Relaxed structures: Ti

Shear strain was applied to pure Ti between [0001] and [1-100]. The strain is the decrease of the right angle between them, in hundredths of a radian. Only the atoms relaxed in the strained cells.

Ti (P63/mmc), +1.8% shear strain between [0001] and [1-100], relaxed in PBEsol:
{"group": "C2/m", "cell": {"a": 5.025, "b": 2.901, "c": 4.59, "beta": 91.03}, "sites": [["Ti", "4i", 0.1667, 0.5, 0.25]]}

Ti (P63/mmc), +3.6% shear strain between [0001] and [1-100], relaxed in PBEsol:
{"group": "C2/m", "cell": {"a": 5.026, "b": 2.901, "c": 4.591, "beta": 92.06}, "sites": [["Ti", "4i", 0.1668, 0.5, 0.25]]}

Ti (P63/mmc), +5.4% shear strain between [0001] and [1-100], relaxed in PBEsol:
{"group": "C2/m", "cell": {"a": 5.027, "b": 2.901, "c": 4.591, "beta": 93.09}, "sites": [["Ti", "4i", 0.1668, 0.5, 0.25]]}
